Relaxed structures: GaAlNP

In GaAlNP, every P atom was replaced by As or Sb. Each began in the structure of GaAlNP, and the atoms and the lattice relaxed within its symmetry.

GaAlNSb (P3m1), unstable to distortion according to a learned potential, relaxed in PBE (VASP):
{"group": "P3m1", "cell": {"a": 3.176, "c": 8.694}, "sites": [["Al", "1a", 0, 0, 0.1542], ["Ga", "1b", "1/3", "2/3", 0.4547], ["N", "1a", 0, 0, 0.3725], ["Sb", "1b", "1/3", "2/3", 0.7685]]}

GaAlNAs (P3m1), held on the lattice of GaAlNP, relaxed in PBE (VASP):
{"group": "P3m1", "cell": {"a": 3.546, "c": 5.852}, "sites": [["Al", "1a", 0, 0, 0.0548], ["As", "1b", "1/3", "2/3", 0.8662], ["Ga", "1b", "1/3", "2/3", 0.4567], ["N", "1a", 0, 0, 0.3724]]}
